Computed properties of Pb2MgS2Se (P-3m1)

This crystal was derived from Pb2CdS2Se (P-3m1; itself made from PbS by substitution) by replacing Cd by Mg.

The geometry is from PBEsol (VASP, 450 eV cutoff) under symmetry constraints. Single-point runs followed with the hybrid HSE06@PBE (GPAW) and all-electron PBE (FLEUR). Values from the machine-learned potential PET-OMat-S follow a separate relaxation.

Computing times, on virtual CPUs of a shared server
Method | k-points | One run
PBEsol (VASP) | 11×11×4 | not given
PBE (FLEUR) | 11×11×4 | 4.4 min on 2 CPUs
HSE06@PBE (GPAW) | 6×6×2 | not given
PET-OMat-S | n/a | under 1 s on 1 CPU
One run is the wall time to compute the 6-atom cell from scratch, at fixed geometry with those k-points, plus any analysis of its bands, orbitals and charges, which differs between methods.

Spin-orbit coupling is left out of the properties listed below, though the crystal holds Pb. The formation energy's elemental references include the S8 molecule.

data_Pb2MgS2Se
_symmetry_space_group_name_H-M 'P-3m1'
_symmetry_Int_Tables_number 164
_cell_length_a 4.036
_cell_length_b 4.036
_cell_length_c 10.114
_cell_angle_alpha 90
_cell_angle_beta 90
_cell_angle_gamma 120
loop_
_atom_site_label
_atom_site_fract_x
_atom_site_fract_y
_atom_site_fract_z
S1 0.6667 0.3333 0.3665
Se1 0 0 0
Mg1 0 0 0.5
Pb1 0.3333 0.6667 0.187

Mg has 6 S at 2.69 Å; Pb has 3 S at 2.95 and 3 Se at 3.00 Å.

Property | Method and value
Band gap (eV) | PBEsol gives 0.22, HSE06@PBE gives 0.68, PBE gives 0.31
Formation energy (eV/atom) | PBEsol gives −0.789, PET-OMat-S gives −0.778
Volume per atom (Å³) | PBEsol gives 23.77, PET-OMat-S gives 24.73
Bulk modulus (GPa) | PET-OMat-S gives 54

At 0 K, PET-OMat-S finds no imaginary vibration in a supercell of 24 atoms.